Relaxed structures: BaTiO3

Biaxial strain was applied to BaTiO3 in the (0001) plane. Positive strain is tensile. The atoms and the rest of the lattice relaxed, so that the only stress is the imposed one.

BaTiO3 (R3m), relaxed in PBE (VASP):
{"group": "R3m", "cell": {"a": 5.725, "c": 7.062}, "sites": [["Ba", "3a", 0, 0, 0.9971], ["O", "9b", 0.0065, 0.5033, 0.0161], ["Ti", "3a", 0, 0, 0.4834]]}

BaTiO3 (R3m), -2.4% biaxial strain in the (0001) plane, relaxed in PBE (VASP):
{"group": "R3m", "cell": {"a": 5.588, "c": 7.117}, "sites": [["Ba", "3a", 0, 0, 0.9987], ["O", "9b", 0.003, 0.5015, 0.0143], ["Ti", "3a", 0, 0, 0.4872]]}

BaTiO3 (R3m), -2.4% biaxial strain in the (0001) plane, relaxed in LDA (GPAW):
{"group": "R3m", "cell": {"a": 5.458, "c": 6.938}, "sites": [["Ba", "3a", 0, 0, 0.003], ["O", "9b", 0.0007, 0.5003, 0.0095], ["Ti", "3a", 0, 0, 0.4973]]}

BaTiO3 (R3m), -2.4% biaxial strain in the (0001) plane, relaxed in vdW-DF-cx (SIESTA):
{"group": "R3m", "cell": {"a": 5.518, "c": 7.005}, "sites": [["Ba", "3a", 0, 0, 0.0025], ["O", "9b", 0.0011, 0.5006, 0.0105], ["Ti", "3a", 0, 0, 0.4948]]}

BaTiO3 (R3m), -1.2% biaxial strain in the (0001) plane, relaxed in PBE (VASP):
{"group": "R3m", "cell": {"a": 5.657, "c": 7.088}, "sites": [["Ba", "3a", 0, 0, 0.9979], ["O", "9b", 0.0047, 0.5023, 0.0153], ["Ti", "3a", 0, 0, 0.4852]]}

BaTiO3 (R3m), -1.2% biaxial strain in the (0001) plane, relaxed in LDA (GPAW):
{"group": "R3m", "cell": {"a": 5.525, "c": 6.898}, "sites": [["Ba", "3a", 0, 0, 0.002], ["O", "9b", 0.0018, 0.5009, 0.0108], ["Ti", "3a", 0, 0, 0.4944]]}

BaTiO3 (R3m), -1.2% biaxial strain in the (0001) plane, relaxed in vdW-DF-cx (SIESTA):
{"group": "R3m", "cell": {"a": 5.586, "c": 6.972}, "sites": [["Ba", "3a", 0, 0, 0.0017], ["O", "9b", 0.0024, 0.5012, 0.0116], ["Ti", "3a", 0, 0, 0.4923]]}

BaTiO3 (R3m), +1.2% biaxial strain in the (0001) plane, relaxed in PBE (VASP):
{"group": "R3m", "cell": {"a": 5.794, "c": 7.041}, "sites": [["Ba", "3a", 0, 0, 0.0039], ["O", "9b", 0.171, 0.3419, 0.3163], ["Ti", "3a", 0, 0, 0.5184]]}

BaTiO3 (R3m), +1.2% biaxial strain in the (0001) plane, relaxed in LDA (GPAW):
{"group": "R3m", "cell": {"a": 5.66, "c": 6.831}, "sites": [["Ba", "3a", 0, 0, 0.9998], ["O", "9b", 0.1691, 0.3382, 0.3203], ["Ti", "3a", 0, 0, 0.5104]]}

BaTiO3 (R3m), +1.2% biaxial strain in the (0001) plane, relaxed in vdW-DF-cx (SIESTA):
{"group": "R3m", "cell": {"a": 5.722, "c": 6.921}, "sites": [["Ba", "3a", 0, 0, 0.9999], ["O", "9b", 0.1695, 0.339, 0.3196], ["Ti", "3a", 0, 0, 0.5125]]}

BaTiO3 (R3m), +2.4% biaxial strain in the (0001) plane, relaxed in PBE (VASP):
{"group": "R3m", "cell": {"a": 5.863, "c": 7.026}, "sites": [["Ba", "3a", 0, 0, 0.005], ["O", "9b", 0.1721, 0.3442, 0.3153], ["Ti", "3a", 0, 0, 0.5203]]}

BaTiO3 (R3m), +2.4% biaxial strain in the (0001) plane, relaxed in LDA (GPAW):
{"group": "R3m", "cell": {"a": 5.727, "c": 6.806}, "sites": [["Ba", "3a", 0, 0, 0.0008], ["O", "9b", 0.1701, 0.3403, 0.3192], ["Ti", "3a", 0, 0, 0.5128]]}

BaTiO3 (R3m), +2.4% biaxial strain in the (0001) plane, relaxed in vdW-DF-cx (SIESTA):
{"group": "R3m", "cell": {"a": 5.79, "c": 6.899}, "sites": [["Ba", "3a", 0, 0, 0.0008], ["O", "9b", 0.1706, 0.3411, 0.3185], ["Ti", "3a", 0, 0, 0.5147]]}

BaTiO3 (R3m), +2.4% biaxial strain in the (0001) plane, other dimensions held, relaxed in PBE (VASP):
{"group": "R3m", "cell": {"a": 5.863, "c": 7.062}, "sites": [["Ba", "3a", 0, 0, 0.0055], ["O", "9b", 0.1722, 0.3444, 0.3149], ["Ti", "3a", 0, 0, 0.521]]}

BaTiO3 (R3m), +2.4% biaxial strain in the (0001) plane, other dimensions held, relaxed in LDA (GPAW):
{"group": "R3m", "cell": {"a": 5.727, "c": 6.862}, "sites": [["Ba", "3a", 0, 0, 0.0015], ["O", "9b", 0.1703, 0.3406, 0.3185], ["Ti", "3a", 0, 0, 0.514]]}

BaTiO3 (R3m), +2.4% biaxial strain in the (0001) plane, other dimensions held, relaxed in vdW-DF-cx (SIESTA):
{"group": "R3m", "cell": {"a": 5.79, "c": 6.945}, "sites": [["Ba", "3a", 0, 0, 0.0012], ["O", "9b", 0.1707, 0.3414, 0.3181], ["Ti", "3a", 0, 0, 0.5157]]}
